Relaxed structures: VIr6Rh

In VIr6Rh, one V atom in 4 was replaced by Nb, Ta or W. All runs used one cell of 32 atoms, in which the atoms and the lattice relaxed.

VIr6Rh (P4/mmm), relaxed in HSE06:
{"group": "P4/mmm", "cell": {"a": 3.804, "c": 7.596}, "sites": [["Ir", "1c", 0.5, 0.5, 0], ["Ir", "1d", 0.5, 0.5, 0.5], ["Ir", "4i", 0, 0.5, 0.245], ["Rh", "1b", 0, 0, 0.5], ["V", "1a", 0, 0, 0]]}

Nb substituting for V in VIr6Rh (P4/mmm), 1 in 4, relaxed in r2SCAN:
{"group": "I4/mmm", "cell": {"a": 7.664, "c": 15.353}, "sites": [["Ir", "8f", 0.25, 0.25, 0.25], ["Ir", "8h", 0.2469, 0.2469, 0.5], ["Ir", "16n", 0, 0.2499, 0.3771], ["Ir", "16n", 0, 0.2532, 0.1239], ["Nb", "2a", 0, 0, 0], ["Rh", "4d", 0, 0.5, 0.25], ["Rh", "4e", 0, 0, 0.2499], ["V", "2b", 0, 0, 0.5], ["V", "4c", 0, 0.5, 0]]}

Nb substituting for V in VIr6Rh (P4/mmm), 1 in 4, relaxed in PBEsol:
{"group": "I4/mmm", "cell": {"a": 7.629, "c": 15.299}, "sites": [["Ir", "8f", 0.25, 0.25, 0.25], ["Ir", "8h", 0.2469, 0.2469, 0.5], ["Ir", "16n", 0, 0.2499, 0.3769], ["Ir", "16n", 0, 0.253, 0.124], ["Nb", "2a", 0, 0, 0], ["Rh", "4d", 0, 0.5, 0.25], ["Rh", "4e", 0, 0, 0.25], ["V", "2b", 0, 0, 0.5], ["V", "4c", 0, 0.5, 0]]}

Nb substituting for V in VIr6Rh (P4/mmm), 1 in 4, relaxed in HSE06:
{"group": "I4/mmm", "cell": {"a": 7.631, "c": 15.247}, "sites": [["Ir", "8f", 0.25, 0.25, 0.25], ["Ir", "8h", 0.2473, 0.2473, 0.5], ["Ir", "16n", 0, 0.2499, 0.3773], ["Ir", "16n", 0, 0.2532, 0.1238], ["Nb", "2a", 0, 0, 0], ["Rh", "4d", 0, 0.5, 0.25], ["Rh", "4e", 0, 0, 0.2499], ["V", "2b", 0, 0, 0.5], ["V", "4c", 0, 0.5, 0]]}

Ta substituting for V in VIr6Rh (P4/mmm), 1 in 4, relaxed in r2SCAN:
{"group": "I4/mmm", "cell": {"a": 7.664, "c": 15.353}, "sites": [["Ir", "8f", 0.25, 0.25, 0.25], ["Ir", "8h", 0.2469, 0.2469, 0.5], ["Ir", "16n", 0, 0.2499, 0.3771], ["Ir", "16n", 0, 0.2531, 0.1238], ["Rh", "4d", 0, 0.5, 0.25], ["Rh", "4e", 0, 0, 0.25], ["Ta", "2a", 0, 0, 0], ["V", "2b", 0, 0, 0.5], ["V", "4c", 0, 0.5, 0]]}

Ta substituting for V in VIr6Rh (P4/mmm), 1 in 4, relaxed in PBEsol:
{"group": "I4/mmm", "cell": {"a": 7.63, "c": 15.301}, "sites": [["Ir", "8f", 0.25, 0.25, 0.25], ["Ir", "8h", 0.2468, 0.2468, 0.5], ["Ir", "16n", 0, 0.2499, 0.3769], ["Ir", "16n", 0, 0.2531, 0.124], ["Rh", "4d", 0, 0.5, 0.25], ["Rh", "4e", 0, 0, 0.25], ["Ta", "2a", 0, 0, 0], ["V", "2b", 0, 0, 0.5], ["V", "4c", 0, 0.5, 0]]}

Ta substituting for V in VIr6Rh (P4/mmm), 1 in 4, relaxed in HSE06:
{"group": "I4/mmm", "cell": {"a": 7.632, "c": 15.251}, "sites": [["Ir", "8f", 0.25, 0.25, 0.25], ["Ir", "8h", 0.247, 0.247, 0.5], ["Ir", "16n", 0, 0.2499, 0.3773], ["Ir", "16n", 0, 0.2533, 0.1238], ["Rh", "4d", 0, 0.5, 0.25], ["Rh", "4e", 0, 0, 0.25], ["Ta", "2a", 0, 0, 0], ["V", "2b", 0, 0, 0.5], ["V", "4c", 0, 0.5, 0]]}

W substituting for V in VIr6Rh (P4/mmm), 1 in 4, relaxed in r2SCAN:
{"group": "I4/mmm", "cell": {"a": 7.658, "c": 15.322}, "sites": [["Ir", "8f", 0.25, 0.25, 0.25], ["Ir", "8h", 0.249, 0.249, 0.5], ["Ir", "16n", 0, 0.2498, 0.3774], ["Ir", "16n", 0, 0.2517, 0.1231], ["Rh", "4d", 0, 0.5, 0.25], ["Rh", "4e", 0, 0, 0.2505], ["V", "2b", 0, 0, 0.5], ["V", "4c", 0, 0.5, 0], ["W", "2a", 0, 0, 0]]}

W substituting for V in VIr6Rh (P4/mmm), 1 in 4, relaxed in PBEsol:
{"group": "I4/mmm", "cell": {"a": 7.625, "c": 15.269}, "sites": [["Ir", "8f", 0.25, 0.25, 0.25], ["Ir", "8h", 0.2487, 0.2487, 0.5], ["Ir", "16n", 0, 0.2498, 0.3772], ["Ir", "16n", 0, 0.2517, 0.1233], ["Rh", "4d", 0, 0.5, 0.25], ["Rh", "4e", 0, 0, 0.2504], ["V", "2b", 0, 0, 0.5], ["V", "4c", 0, 0.5, 0], ["W", "2a", 0, 0, 0]]}

W substituting for V in VIr6Rh (P4/mmm), 1 in 4, relaxed in HSE06:
{"group": "I4/mmm", "cell": {"a": 7.626, "c": 15.219}, "sites": [["Ir", "8f", 0.25, 0.25, 0.25], ["Ir", "8h", 0.2493, 0.2493, 0.5], ["Ir", "16n", 0, 0.2499, 0.3777], ["Ir", "16n", 0, 0.252, 0.123], ["Rh", "4d", 0, 0.5, 0.25], ["Rh", "4e", 0, 0, 0.2505], ["V", "2b", 0, 0, 0.5], ["V", "4c", 0, 0.5, 0], ["W", "2a", 0, 0, 0]]}
